Relaxed structures: TiGeSi

Films of TiGeSi with (001) faces were cut to different thicknesses. Each has the bulk's composition, and bare surfaces. Indices refer to the conventional cell of the ordered crystal (C2/c). The in-plane lattice was held at the bulk's, and all atoms relaxed.

The (001) surface of TiGeSi (C2/c), 6.5 Å film, relaxed in PBE (GPAW):
9
Lattice="4.9038 0.0007 0 -2.422 4.2639 0 0 0 17.3512" pbc="T T F"
Ge 3.668 1.453 6.307
Ti 1.255 0.029 6.531
Si 1.267 2.761 6.574
Ti 3.659 0.028 8.676
Si 1.226 1.444 8.676
Ge -1.186 2.848 8.676
Si 0.101 0.758 10.777
Ti 2.471 2.118 10.82
Ge 0.003 3.58 11.044
